Relaxed structures: C7H7NO3S

In C7H7NO3S, every S atom was replaced by Se or Te. Each began in the structure of C7H7NO3S, and the atoms and the lattice relaxed within its symmetry.

C7H7NO3S (P-1), relaxed in HSE06+D3 (VASP):
{"group": "P-1", "cell": {"a": 6.13, "b": 7.813, "c": 8.007, "alpha": 85.57, "beta": 88.38, "gamma": 88.4}, "sites": [["C", "2i", 0.0726, 0.2474, 0.2711], ["C", "2i", 0.0902, 0.2911, 0.5615], ["C", "2i", 0.1111, 0.782, 0.4047], ["C", "2i", 0.131, 0.8242, 0.6965], ["C", "2i", 0.1841, 0.3072, 0.4014], ["C", "2i", 0.2225, 0.8405, 0.5359], ["C", "2i", 0.3665, 0.7105, 0.9608], ["H", "2i", 0.1442, 0.255, 0.1457], ["H", "2i", 0.1799, 0.7945, 0.279], ["H", "2i", 0.2261, 0.6376, 0.0087], ["H", "2i", 0.3414, 0.3655, 0.3818], ["H", "2i", 0.3786, 0.8999, 0.5125], ["H", "2i", 0.4599, 0.6386, 0.8709], ["H", "2i", 0.4662, 0.7433, 0.0635], ["N", "2i", 0.2086, 0.3535, 0.6981], ["O", "2i", 0.1241, 0.341, 0.8392], ["O", "2i", 0.387, 0.4163, 0.666], ["O", "2i", 0.4628, 0, 0.7848], ["S", "2i", 0.2709, 0.9103, 0.8626]]}

C7H7NO3S (P-1), relaxed in r2SCAN+rVV10 (our DFT code):
{"group": "P-1", "cell": {"a": 6.061, "b": 7.644, "c": 7.927, "alpha": 85.23, "beta": 88.27, "gamma": 86.6}, "sites": [["C", "2i", 0.0736, 0.2441, 0.269], ["C", "2i", 0.0901, 0.2908, 0.5622], ["C", "2i", 0.1122, 0.7823, 0.4021], ["C", "2i", 0.1308, 0.8277, 0.6966], ["C", "2i", 0.185, 0.3055, 0.4], ["C", "2i", 0.2235, 0.8426, 0.534], ["C", "2i", 0.3725, 0.7085, 0.9643], ["H", "2i", 0.1453, 0.2505, 0.1419], ["H", "2i", 0.1813, 0.7932, 0.2746], ["H", "2i", 0.2311, 0.636, 0.0124], ["H", "2i", 0.3428, 0.364, 0.3798], ["H", "2i", 0.3802, 0.9018, 0.5095], ["H", "2i", 0.4673, 0.6351, 0.872], ["H", "2i", 0.4735, 0.7402, 0.0676], ["N", "2i", 0.2085, 0.3557, 0.6992], ["O", "2i", 0.1249, 0.3425, 0.8428], ["O", "2i", 0.3856, 0.4214, 0.6649], ["O", "2i", 0.4651, 0.006, 0.7834], ["S", "2i", 0.2707, 0.9166, 0.8642]]}

C7H7NO3Se (P-1), relaxed in rVV10 (our DFT code):
{"group": "P-1", "cell": {"a": 6.198, "b": 7.65, "c": 8.106, "alpha": 94.24, "beta": 94.03, "gamma": 91.43}, "sites": [["C", "2i", 0.0805, 0.2819, 0.4539], ["C", "2i", 0.0883, 0.2519, 0.7473], ["C", "2i", 0.1199, 0.8245, 0.2776], ["C", "2i", 0.1276, 0.7947, 0.5722], ["C", "2i", 0.1898, 0.3077, 0.6114], ["C", "2i", 0.2281, 0.8476, 0.4349], ["C", "2i", 0.3614, 0.6738, 0.0149], ["H", "2i", 0.1721, 0.2665, 0.8705], ["H", "2i", 0.2103, 0.8143, 0.6952], ["H", "2i", 0.2153, 0.5947, 0.9735], ["H", "2i", 0.3513, 0.3681, 0.6244], ["H", "2i", 0.3902, 0.9075, 0.449], ["H", "2i", 0.4457, 0.6208, 0.1221], ["H", "2i", 0.4652, 0.6919, 0.9136], ["N", "2i", 0.1914, 0.336, 0.3111], ["O", "2i", 0.1056, 0.2945, 0.1685], ["O", "2i", 0.3665, 0.4197, 0.3374], ["O", "2i", 0.4963, 0.0063, 0.1922], ["Se", "2i", 0.2697, 0.9119, 0.0884]]}

C7H7NO3Se (P-1), relaxed in r2SCAN+D3(BJ) (our DFT code):
{"group": "P-1", "cell": {"a": 6.234, "b": 7.589, "c": 8.034, "alpha": 93.84, "beta": 93.89, "gamma": 91.29}, "sites": [["C", "2i", 0.0844, 0.2819, 0.455], ["C", "2i", 0.0858, 0.2488, 0.7484], ["C", "2i", 0.1212, 0.8244, 0.2787], ["C", "2i", 0.1221, 0.7915, 0.5734], ["C", "2i", 0.19, 0.3043, 0.6134], ["C", "2i", 0.2255, 0.8447, 0.4373], ["C", "2i", 0.3631, 0.6771, 0.0183], ["H", "2i", 0.1665, 0.2607, 0.8724], ["H", "2i", 0.2009, 0.8085, 0.6976], ["H", "2i", 0.2207, 0.5982, 0.9727], ["H", "2i", 0.3504, 0.3623, 0.6277], ["H", "2i", 0.3862, 0.9029, 0.4535], ["H", "2i", 0.4431, 0.6207, 0.1256], ["H", "2i", 0.4692, 0.6976, 0.9192], ["N", "2i", 0.198, 0.3364, 0.3136], ["O", "2i", 0.112, 0.3042, 0.1718], ["O", "2i", 0.3739, 0.4111, 0.3418], ["O", "2i", 0.49, 0.0057, 0.1937], ["Se", "2i", 0.2707, 0.9115, 0.0921]]}

C7H7NO3Se (P-1), relaxed in r2SCAN+rVV10 (our DFT code):
{"group": "P-1", "cell": {"a": 6.211, "b": 7.536, "c": 8.02, "alpha": 93.7, "beta": 94.14, "gamma": 90.98}, "sites": [["C", "2i", 0.084, 0.2819, 0.4553], ["C", "2i", 0.0866, 0.2487, 0.7494], ["C", "2i", 0.121, 0.8247, 0.2779], ["C", "2i", 0.1234, 0.7915, 0.5734], ["C", "2i", 0.1904, 0.3045, 0.614], ["C", "2i", 0.2264, 0.8449, 0.4368], ["C", "2i", 0.3634, 0.6762, 0.018], ["H", "2i", 0.168, 0.2605, 0.8739], ["H", "2i", 0.2029, 0.8085, 0.698], ["H", "2i", 0.2203, 0.5966, 0.9732], ["H", "2i", 0.3516, 0.3626, 0.6283], ["H", "2i", 0.3878, 0.903, 0.453], ["H", "2i", 0.4452, 0.6199, 0.126], ["H", "2i", 0.469, 0.6965, 0.9181], ["N", "2i", 0.1975, 0.3361, 0.3136], ["O", "2i", 0.1114, 0.3027, 0.1714], ["O", "2i", 0.3736, 0.4116, 0.3419], ["O", "2i", 0.4905, 0.0063, 0.1935], ["Se", "2i", 0.2701, 0.9125, 0.0911]]}

C7H7NO3Te (P-1), relaxed in rVV10 (our DFT code):
{"group": "P-1", "cell": {"a": 6.492, "b": 7.519, "c": 8.397, "alpha": 89.77, "beta": 85.74, "gamma": 82.7}, "sites": [["C", "2i", 0.0881, 0.7247, 0.5441], ["C", "2i", 0.0953, 0.7404, 0.2585], ["C", "2i", 0.115, 0.1857, 0.729], ["C", "2i", 0.1225, 0.2034, 0.4398], ["C", "2i", 0.1986, 0.6934, 0.3952], ["C", "2i", 0.2234, 0.1597, 0.5784], ["C", "2i", 0.316, 0.357, 0.0022], ["H", "2i", 0.1657, 0.4412, 0.018], ["H", "2i", 0.1821, 0.7217, 0.1422], ["H", "2i", 0.2063, 0.1789, 0.3233], ["H", "2i", 0.3618, 0.6373, 0.3884], ["H", "2i", 0.3869, 0.1026, 0.5703], ["H", "2i", 0.3988, 0.3498, 0.1111], ["H", "2i", 0.4091, 0.4025, 0.8998], ["N", "2i", 0.2018, 0.685, 0.6871], ["O", "2i", 0.1117, 0.7312, 0.8208], ["O", "2i", 0.3841, 0.6096, 0.671], ["O", "2i", 0.4829, 0.9992, 0.1676], ["Te", "2i", 0.2613, 0.0882, 0.9474]]}

C7H7NO3Te (P-1), relaxed in r2SCAN+D3(BJ) (our DFT code):
{"group": "P-1", "cell": {"a": 6.513, "b": 7.536, "c": 8.297, "alpha": 90.15, "beta": 93.23, "gamma": 96.98}, "sites": [["C", "2i", 0.085, 0.2755, 0.4609], ["C", "2i", 0.0874, 0.2567, 0.7475], ["C", "2i", 0.1193, 0.8193, 0.2649], ["C", "2i", 0.1217, 0.7979, 0.5553], ["C", "2i", 0.1914, 0.306, 0.6104], ["C", "2i", 0.2233, 0.8446, 0.4162], ["C", "2i", 0.3227, 0.6493, 0.9966], ["H", "2i", 0.1704, 0.2758, 0.8645], ["H", "2i", 0.1761, 0.5629, 0.9909], ["H", "2i", 0.2015, 0.8206, 0.6727], ["H", "2i", 0.3518, 0.3637, 0.6169], ["H", "2i", 0.384, 0.9029, 0.4245], ["H", "2i", 0.3988, 0.6499, 0.8834], ["H", "2i", 0.4214, 0.611, 0.0974], ["N", "2i", 0.1984, 0.319, 0.3171], ["O", "2i", 0.1109, 0.2778, 0.1841], ["O", "2i", 0.3763, 0.3931, 0.334], ["O", "2i", 0.4911, 0.9944, 0.838], ["Te", "2i", 0.2647, 0.914, 0.0455]]}

C7H7NO3Te (P-1), relaxed in r2SCAN+rVV10 (our DFT code):
{"group": "P-1", "cell": {"a": 6.488, "b": 7.516, "c": 8.263, "alpha": 90.54, "beta": 93.16, "gamma": 96.44}, "sites": [["C", "2i", 0.0838, 0.2763, 0.4604], ["C", "2i", 0.0867, 0.2568, 0.748], ["C", "2i", 0.1194, 0.8213, 0.2648], ["C", "2i", 0.1223, 0.799, 0.5563], ["C", "2i", 0.1903, 0.3073, 0.6106], ["C", "2i", 0.2234, 0.8472, 0.4168], ["C", "2i", 0.3249, 0.65, 0.996], ["H", "2i", 0.1695, 0.2767, 0.8658], ["H", "2i", 0.18, 0.5619, 0.9971], ["H", "2i", 0.2024, 0.8218, 0.6743], ["H", "2i", 0.3503, 0.3667, 0.6173], ["H", "2i", 0.3838, 0.9069, 0.4253], ["H", "2i", 0.395, 0.6478, 0.8796], ["H", "2i", 0.4309, 0.6159, 0.0946], ["N", "2i", 0.1966, 0.3216, 0.3162], ["O", "2i", 0.1099, 0.2791, 0.1823], ["O", "2i", 0.3733, 0.3982, 0.3334], ["O", "2i", 0.492, 0.9921, 0.8377], ["Te", "2i", 0.2641, 0.9156, 0.0446]]}
